Ba4ZnCuO6 (C2/m)

Ba4ZnCuO6 was modelled from Ba2CuO3 (Immm) by replacing 50% of the Cu by Co in an ordered pattern, then replacing Co by Zn.

Method
Our DFT code relaxed the cell in r2SCAN, with our DFT code's soft PAW datasets, plane waves to 500 eV, Gaussian smearing of 0.1 eV. A copy was also relaxed with the hybrid HSE06 (our DFT code) and PBEsol (our DFT code).

Computing times, on virtual CPUs of a shared AMD EPYC server
Method | k-points | One run
r2SCAN (our DFT code) | 6×5×6 | 2 min on 2 CPUs
PBEsol (our DFT code) | 6×5×6 | 3 min on 1 CPU
r2SCAN+rVV10 (our DFT code) | 6×5×6 | 56 s on 2 CPUs
HSE06 (our DFT code) | 6×5×6 | 83 s on 12 CPUs
sX-LDA (VASP) | 3×3×3 | not given
PBEsol+DMFT (w2dynamics) | 6×6×6 | not given
One run is the wall time to compute the 12-atom cell from scratch, at fixed geometry with those k-points, plus any analysis of its bands, orbitals and charges, which differs between methods. DMFT's k-points and times are for primitive cells, which can have fewer atoms, and one run covers its bands and all the iterations of its loop.

Bulk Ba4ZnCuO6 was computed with parallel spins. At its relaxed geometry under PBEsol, the lower of two antiparallel starts ends within 15 meV per magnetic atom, so the true order is left open.

Structure
The crystal is monoclinic (C2/m). Its primitive cell in POSCAR format:
Ba4ZnCuO6
1.0
3.7484 4.2223 0
3.7471 -4.2209 0
-1.8742 -2.1111 -6.5825
O Zn Cu Ba
6 1 1 4
Direct
0.2701 0.7393 0
0.7299 0.2607 0
0.348 0.5 0.696
0.8567 0 0.7134
0.1433 0 0.2866
0.652 0.5 0.304
0 0 0
0.5 0.5 0
0.1462 0.5 0.2924
0.6462 0 0.2925
0.3538 0 0.7075
0.8538 0.5 0.7076

Properties
Property | Method and value
Band gap (eV) | r2SCAN gives 0.99, HSE06 gives 2.14, PBEsol gives 0.41
Formation energy (eV/atom) | r2SCAN gives −2.259, HSE06 gives −2.081, PBEsol gives −2.106
Spin moment per atom (μB) | r2SCAN gives 0.08, HSE06 gives 0.08, PBEsol gives 0.08
Volume per atom (Å³) | r2SCAN gives 17.36, HSE06 gives 17.31, PBEsol gives 16.88

In r2SCAN the valence edge is mainly O p and Cu d. Dynamical mean-field theory (PBEsol+DMFT in w2dynamics; U = 9.4 eV and J = 0.98 eV on Cu d; a static U of 8 eV on O p) describes the paramagnet at 600 K. Such results depend on U and J, and a gap is typically 0.6 eV off. The paramagnet is an insulator, whose states are 31% Cu d just below the gap and 45% just above. It has a gap of about 1.9 eV and unscreened d moments of up to 0.8 μB.

Stability
At 0 K, r2SCAN finds no imaginary vibration at the zone centre.